Relaxed structures: Pt4NiGa

In Pt4NiGa, the spins of the Ni atoms were started parallel, alternating in sign from one plane of Ni to the next, or absent. Indices refer to the conventional cell of the ordered crystal (Cmmm). On the tetragonal axes of the simpler crystal in which Ni and Ga aren't told apart, (001) is of the type {110}, (010) is of the type {001} and (110) is of the type {112}. The atoms, the lattice and the sizes of the moments relaxed in each state.

Pt4NiGa (Cmmm), spins alternating (001) planes, relaxed in PBEsol (VASP):
{"group": "Cmmm", "cell": {"a": 3.891, "b": 11.143, "c": 3.873}, "sites": [["Ga", "2c", 0, 0.5, 0.5], ["Ni", "2a", 0, 0, 0], ["Pt", "4i", 0, 0.3408, 0], ["Pt", "4j", 0, 0.1568, 0.5]]}

Pt4NiGa (Cmmm), spins alternating (010) planes, relaxed in PBEsol (VASP):
{"group": "Cmmm", "cell": {"a": 3.893, "b": 11.143, "c": 3.873}, "sites": [["Ga", "2c", 0, 0.5, 0.5], ["Ni", "2a", 0, 0, 0], ["Pt", "4i", 0, 0.3409, 0], ["Pt", "4j", 0, 0.1568, 0.5]]}

Pt4NiGa (started in Cmmm), spins alternating (110) planes, relaxed in PBEsol (VASP):
{"group": "P2/m", "cell": {"a": 3.892, "b": 3.871, "c": 5.901, "beta": 109.16}, "sites": [["Ga", "1e", 0.5, 0.5, 0], ["Ni", "1a", 0, 0, 0], ["Pt", "2m", 0.341, 0, 0.6817], ["Pt", "2n", 0.1568, 0.5, 0.3138]]}

Pt4NiGa (Cmmm), no spin, relaxed in PBEsol (VASP):
{"group": "Cmmm", "cell": {"a": 3.895, "b": 11.102, "c": 3.884}, "sites": [["Ga", "2c", 0, 0.5, 0.5], ["Ni", "2a", 0, 0, 0], ["Pt", "4i", 0, 0.341, 0], ["Pt", "4j", 0, 0.1567, 0.5]]}
